Relaxed structures: PtAs2

The outermost plane of As on both faces of a (001) film of PtAs2 was replaced by P, Sb or Bi. The film has 12 atoms in its cell. They relaxed, at the in-plane lattice that an earlier step gave it.

A (001) film of PtAs2, about 11 Å thick, relaxed in PBEsol (VASP):
12
Lattice="5.7458 -0.0017 0 -1.1353 3.4305 0 0 0 22.4246" pbc="T T F"
As 2.63 0.87 6.405
As -0.115 1.865 7.358
Pt 3.283 2.989 7.436
As 1.631 2.443 9.234
Pt 4.027 1.333 9.567
As 0.288 0.095 10.418
As 3.665 1.213 12.007
Pt 4.537 3.405 12.857
As 1.187 2.296 13.191
Pt -0.465 1.749 14.988
As 2.933 2.874 15.066
As 1.323 0.438 16.02

A (001) film of PtAs2, about 11 Å thick, with P for the outermost As, relaxed in PBEsol (VASP):
12
Lattice="5.7458 -0.0017 0 -1.1353 3.4305 0 0 0 22.6046" pbc="T T F"
P 2.794 0.925 6.6
As -0.079 1.877 7.482
Pt 3.265 2.984 7.516
As 1.637 2.445 9.382
Pt 4.048 1.34 9.643
As 0.302 0.1 10.52
As 3.652 1.208 12.084
Pt 4.516 3.398 12.962
As 1.181 2.294 13.223
Pt -0.447 1.755 15.088
As 2.897 2.862 15.122
P 1.159 0.384 16.005

A (001) film of PtAs2, about 11 Å thick, with Sb for the outermost As, relaxed in PBEsol (VASP):
12
Lattice="5.7458 -0.0017 0 -1.1353 3.4305 0 0 0 22.6046" pbc="T T F"
Sb 3.414 1.13 6.782
As 0.708 2.137 7.451
Pt 4.363 3.347 7.863
Pt 3.785 1.253 9.633
As 1.598 2.432 9.753
As 0.222 0.074 10.392
As 3.731 1.235 12.212
As 1.22 2.307 12.852
Pt 0.168 0.056 12.971
Pt 4.201 1.39 14.742
As 2.11 2.601 15.154
Sb 0.539 0.178 15.822

A (001) film of PtAs2, about 11 Å thick, with Bi for the outermost As, relaxed in PBEsol (VASP):
12
Lattice="5.7458 -0.0017 0 -1.1353 3.4305 0 0 0 22.6046" pbc="T T F"
Bi 3.371 1.116 6.541
As 0.662 2.122 7.502
Pt 4.307 3.328 7.868
Pt 3.782 1.252 9.671
As 1.595 2.431 9.791
As 0.234 0.077 10.382
As 3.719 1.231 12.222
As 1.223 2.308 12.813
Pt 0.171 0.057 12.934
Pt 4.257 1.409 14.737
As 2.156 2.617 15.102
Bi 0.582 0.193 16.063
